Relaxed structures: GeTiO4

Biaxial strain was applied to GeTiO4 in the (001) plane. Positive strain is tensile. Indices refer to the conventional cell of the ordered crystal (P-421m). The atoms and the rest of the lattice relaxed, so that the only stress is the imposed one.

GeTiO4 (P-421m), -1.6% biaxial strain in the (001) plane, relaxed in PBE (VASP):
{"group": "P-42_1m", "cell": {"a": 4.478, "c": 5.999}, "sites": [["Ge", "2c", 0, 0.5, 0.3789], ["O", "4e", 0.1918, 0.6918, 0.1327], ["O", "4e", 0.1979, 0.6979, 0.6212], ["Ti", "2c", 0, 0.5, 0.875]]}

GeTiO4 (P-421m), -0.8% biaxial strain in the (001) plane, relaxed in PBE (VASP):
{"group": "P-42_1m", "cell": {"a": 4.515, "c": 5.964}, "sites": [["Ge", "2c", 0, 0.5, 0.3785], ["O", "4e", 0.1917, 0.6917, 0.1325], ["O", "4e", 0.1976, 0.6976, 0.6213], ["Ti", "2c", 0, 0.5, 0.8747]]}

GeTiO4 (P-421m), +0.8% biaxial strain in the (001) plane, relaxed in PBE (VASP):
{"group": "P-42_1m", "cell": {"a": 4.587, "c": 5.9}, "sites": [["Ge", "2c", 0, 0.5, 0.3778], ["O", "4e", 0.1911, 0.6911, 0.1321], ["O", "4e", 0.1967, 0.6967, 0.6216], ["Ti", "2c", 0, 0.5, 0.8742]]}

GeTiO4 (P-421m), +1.6% biaxial strain in the (001) plane, relaxed in PBE (VASP):
{"group": "P-42_1m", "cell": {"a": 4.624, "c": 5.872}, "sites": [["Ge", "2c", 0, 0.5, 0.3775], ["O", "4e", 0.1907, 0.6907, 0.1319], ["O", "4e", 0.1961, 0.6961, 0.6217], ["Ti", "2c", 0, 0.5, 0.8739]]}

GeTiO4 (P-421m), +1.6% biaxial strain in the (001) plane, other dimensions held, relaxed in PBE (VASP):
{"group": "P-42_1m", "cell": {"a": 4.624, "c": 5.931}, "sites": [["Ge", "2c", 0, 0.5, 0.3774], ["O", "4e", 0.1903, 0.6903, 0.1318], ["O", "4e", 0.1956, 0.6956, 0.6216], ["Ti", "2c", 0, 0.5, 0.8739]]}
